Relaxed structures: ZrCoSb

In ZrCoSb, one Sb atom in 8 was replaced by Te or Pb. All runs used one cell of 24 atoms, in which the atoms and the lattice relaxed.

Te substituting for Sb in ZrCoSb (F-43m), 1 in 8, spin-polarized, relaxed in r2SCAN (VASP):
{"group": "F-43m", "cell": {"a": 12.133}, "sites": [["Co", "16e", 0.1253, 0.1253, 0.1253], ["Co", "16e", 0.1258, 0.1258, 0.6258], ["Sb", "4c", 0.25, 0.25, 0.25], ["Sb", "24f", 0, 0, 0.2496], ["Te", "4d", 0.25, 0.25, 0.75], ["Zr", "4a", 0, 0, 0], ["Zr", "4b", 0, 0, 0.5], ["Zr", "24g", 0.0016, 0.25, 0.25]]}

Te substituting for Sb in ZrCoSb (F-43m), 1 in 8, spin-polarized, relaxed in PBE (VASP):
{"group": "F-43m", "cell": {"a": 12.195}, "sites": [["Co", "16e", 0.1253, 0.1253, 0.1253], ["Co", "16e", 0.1257, 0.1257, 0.6257], ["Sb", "4c", 0.25, 0.25, 0.25], ["Sb", "24f", 0, 0, 0.2497], ["Te", "4d", 0.25, 0.25, 0.75], ["Zr", "4a", 0, 0, 0], ["Zr", "4b", 0, 0, 0.5], ["Zr", "24g", 0.0015, 0.25, 0.25]]}

Pb substituting for Sb in ZrCoSb (F-43m), 1 in 8, spin-polarized, relaxed in r2SCAN (VASP):
{"group": "F-43m", "cell": {"a": 12.164}, "sites": [["Co", "16e", 0.1224, 0.1224, 0.3776], ["Co", "16e", 0.125, 0.125, 0.875], ["Pb", "4c", 0.25, 0.25, 0.25], ["Sb", "4d", 0.25, 0.25, 0.75], ["Sb", "24f", 0, 0, 0.25], ["Zr", "4a", 0, 0, 0], ["Zr", "4b", 0, 0, 0.5], ["Zr", "24g", 0.0006, 0.25, 0.75]]}

Pb substituting for Sb in ZrCoSb (F-43m), 1 in 8, spin-polarized, relaxed in PBE (VASP):
{"group": "F-43m", "cell": {"a": 12.228}, "sites": [["Co", "16e", 0.1224, 0.1224, 0.6224], ["Co", "16e", 0.125, 0.125, 0.125], ["Pb", "4d", 0.25, 0.25, 0.75], ["Sb", "4c", 0.25, 0.25, 0.25], ["Sb", "24f", 0, 0, 0.25], ["Zr", "4a", 0, 0, 0], ["Zr", "4b", 0, 0, 0.5], ["Zr", "24g", 0.0006, 0.25, 0.25]]}
